Relaxed structures: Li3AgI4

In Li3AgI4, every I atom was replaced by Cl or Br. Each began in the structure of Li3AgI4, and the atoms and the lattice relaxed within its symmetry.

Li3AgI4 (I-42m), relaxed in PBEsol (our DFT code):
{"group": "I-42m", "cell": {"a": 6.357, "c": 12.71}, "sites": [["Ag", "2b", 0, 0, 0.5], ["I", "8i", 0.2458, 0.2458, 0.873], ["Li", "2a", 0, 0, 0], ["Li", "4d", 0, 0.5, 0.25]]}

Li3AgI4 (I-42m), relaxed in LDA (VASP):
{"group": "I-42m", "cell": {"a": 6.254, "c": 12.498}, "sites": [["Ag", "2b", 0, 0, 0.5], ["I", "8i", 0.2452, 0.2452, 0.8728], ["Li", "2a", 0, 0, 0], ["Li", "4d", 0, 0.5, 0.25]]}

Li3AgI4 (I-42m), relaxed in r2SCAN+SOC (our DFT code):
{"group": "I-42m", "cell": {"a": 6.451, "c": 12.883}, "sites": [["Ag", "2b", 0, 0, 0.5], ["I", "8i", 0.2442, 0.2442, 0.8724], ["Li", "2a", 0, 0, 0], ["Li", "4d", 0, 0.5, 0.25]]}

Li3AgCl4 (I-42m), relaxed in PBEsol (our DFT code):
{"group": "I-42m", "cell": {"a": 5.562, "c": 11.026}, "sites": [["Ag", "2b", 0, 0, 0.5], ["Cl", "8i", 0.2349, 0.2349, 0.8683], ["Li", "2a", 0, 0, 0], ["Li", "4d", 0, 0.5, 0.25]]}

Li3AgBr4 (I-42m), relaxed in PBEsol (our DFT code):
{"group": "I-42m", "cell": {"a": 5.892, "c": 11.738}, "sites": [["Ag", "2b", 0, 0, 0.5], ["Br", "8i", 0.239, 0.239, 0.8701], ["Li", "2a", 0, 0, 0], ["Li", "4d", 0, 0.5, 0.25]]}

Li3AgBr4 (I-42m), relaxed in LDA (VASP):
{"group": "I-42m", "cell": {"a": 5.788, "c": 11.516}, "sites": [["Ag", "2b", 0, 0, 0.5], ["Br", "8i", 0.2384, 0.2384, 0.8698], ["Li", "2a", 0, 0, 0], ["Li", "4d", 0, 0.5, 0.25]]}

Li3AgBr4 (I-42m), relaxed in r2SCAN+SOC (our DFT code):
{"group": "I-42m", "cell": {"a": 5.958, "c": 11.819}, "sites": [["Ag", "2b", 0, 0, 0.5], ["Br", "8i", 0.2369, 0.2369, 0.8693], ["Li", "2a", 0, 0, 0], ["Li", "4d", 0, 0.5, 0.25]]}
